Relaxed structures: HfZrS3Te

The amount of As in HfZrS3Te was varied, by putting it in place of one S atom (site 3 of 3) in cells of 54, 24 and 12 atoms. In each cell the atoms and the lattice relaxed.

HfZrS3Te (P3m1), relaxed in LDA (GPAW):
{"group": "P3m1", "cell": {"a": 3.614, "c": 11.906}, "sites": [["Hf", "1a", 0, 0, 0.5081], ["S", "1b", "1/3", "2/3", 0.388], ["S", "1b", "1/3", "2/3", 0.8606], ["S", "1c", "2/3", "1/3", 0.6273], ["Te", "1c", "2/3", "1/3", 0.1407], ["Zr", "1a", 0, 0, 0.9753]]}

As substituting for S (site 3 of 3) in HfZrS3Te (P3m1), 3.7% As, relaxed in PBE+D3(BJ) (VASP):
{"group": "R3m", "cell": {"a": 10.996, "c": 35.976}, "sites": [["As", "3a", 0, 0, 0.0118], ["Hf", "9b", 0.1093, 0.2187, 0.0568], ["Hf", "9b", 0.1101, 0.5551, 0.3915], ["Hf", "9b", 0.1108, 0.2215, 0.3927], ["S", "3a", 0, 0, 0.176], ["S", "3a", 0, 0, 0.3525], ["S", "3a", 0, 0, 0.5089], ["S", "3a", 0, 0, 0.6853], ["S", "3a", 0, 0, 0.8432], ["S", "9b", 0.2211, 0.1105, 0.7647], ["S", "9b", 0.2214, 0.4428, 0.0979], ["S", "9b", 0.2221, 0.4441, 0.764], ["S", "18c", 0.0014, 0.3335, 0.8427], ["S", "18c", 0.0031, 0.3338, 0.3519], ["Te", "9b", 0.2213, 0.1106, 0.6024], ["Te", "9b", 0.2214, 0.4429, 0.6032], ["Te", "9b", 0.2215, 0.1108, 0.2697], ["Zr", "9b", 0.1106, 0.5553, 0.2133], ["Zr", "9b", 0.1107, 0.2214, 0.8814], ["Zr", "9b", 0.111, 0.5555, 0.8806]]}

As substituting for S (site 3 of 3) in HfZrS3Te (P3m1), 8.33% As, relaxed in PBE+D3(BJ) (VASP):
{"group": "P3m1", "cell": {"a": 7.337, "c": 11.854}, "sites": [["As", "1a", 0, 0, 0.3677], ["Hf", "1b", "1/3", "2/3", 0.5079], ["Hf", "3d", 0.3324, 0.1662, 0.5063], ["S", "1a", 0, 0, 0.8629], ["S", "1c", "2/3", "1/3", 0.6262], ["S", "3d", 0.0021, 0.501, 0.3865], ["S", "3d", 0.1668, 0.3335, 0.627], ["S", "3d", 0.5008, 0.0017, 0.8619], ["Te", "1c", "2/3", "1/3", 0.1455], ["Te", "3d", 0.1671, 0.3341, 0.1456], ["Zr", "1b", "1/3", "2/3", 0.9743], ["Zr", "3d", 0.3325, 0.1663, 0.9778]]}

As substituting for S (site 3 of 3) in HfZrS3Te (P3m1), 16.7% As, relaxed in PBE+D3(BJ) (VASP):
12
Lattice="1.8211 -3.1542 0 -3.6422 0 0 0 0 -23.8747" pbc="T T T"
Zr 0 0 -23.684
S -1.821 -1.051 -22.294
S 0 -2.103 -19.489
Hf 0 0 -18.059
S -1.821 -1.051 -16.613
Te 0 -2.103 -13.615
Zr 0 0 -11.611
S -1.821 -1.051 -10.226
S 0 -2.103 -7.438
Hf 0 0 -6.044
As -1.821 -1.051 -4.279
Te 0 -2.103 -1.833

As substituting for S (site 3 of 3) in HfZrS3Te (P3m1), 16.7% As, relaxed in LDA (GPAW):
12
Lattice="1.7985 -3.1151 0 -3.597 0 0 0 0 -23.5855" pbc="T T T"
Zr 0 0 -23.395
S -1.798 -1.038 -22.014
S 0 -2.077 -19.261
Hf 0 0 -17.834
S -1.798 -1.038 -16.395
Te 0 -2.077 -13.461
Zr 0 0 -11.479
S -1.798 -1.038 -10.102
S 0 -2.077 -7.356
Hf 0 0 -5.969
As -1.798 -1.038 -4.222
Te 0 -2.077 -1.817
